ZrRu8 (I4/mmm)

This crystal was derived from TaIr8 (I4/mmm) by replacing Ta by Zr, then replacing Ir by Ru.

How was it computed?
The geometry is from r2SCAN (VASP, 450 eV cutoff) under symmetry constraints. Values from PBEsol (VASP) and the machine-learned potential PET-OMat-S follow a separate relaxation.

Computing times, on virtual CPUs of a shared Intel Xeon server
Method | k-points | One run
r2SCAN (VASP) | 8×8×8 | not given
PBEsol (VASP) | 8×8×8 | not given
PET-OMat-S | n/a | under 1 s on 1 CPU
PBEsol+DMFT (w2dynamics) | 10×10×10 | 17 min on 8 CPUs
One run is the wall time to compute the 9-atom cell from scratch, at fixed geometry with those k-points, plus any analysis of its bands, orbitals and charges, which differs between methods. DMFT's k-points and times are for primitive cells, which can have fewer atoms, and one run covers its bands and all the iterations of its loop.

The density of states is a broadened average over interpolated bands, and can be 20% or more from the value at the Fermi level itself.

What does the calculation predict?
Method | Formation energy (eV/atom) | Volume per atom (Å³) | Bulk modulus (GPa) | Density of states at E_F (states/eV per atom)
r2SCAN | 0.008 | 14.46 | n/a | 1.08
PBEsol | 0.024 | 14.17 | n/a | 1.09
PET-OMat-S | 0.018 | 14.68 | 241 | n/a

It has no band gap in r2SCAN, and the states at the Fermi level are mainly Ru d. Dynamical mean-field theory (PBEsol+DMFT in w2dynamics; U = 4.7 eV and J = 0.62 eV on Ru d) describes the paramagnet at 600 K. Such results depend on U and J. The paramagnet is a Fermi liquid. It has a mass enhancement of 1.2 and no large unscreened d moment.

What is known of its stability?
At 0 K, PET-OMat-S finds no imaginary vibration in a supercell of 72 atoms.

Where are the atoms?
The crystal is tetragonal (I4/mmm). Its primitive cell in POSCAR format:
ZrRu8
1.0
-4.1115 4.1115 1.924
4.1115 -4.1115 1.924
4.1115 4.1115 -1.924
Zr Ru
1 8
Direct
0 0 0
0.323 0.323 0.646
0.677 0.677 0.354
0.323 0.677 0
0.677 0.323 0
0 0.3417 0.3417
0 0.6583 0.6583
0.3417 0 0.3417
0.6583 0 0.6583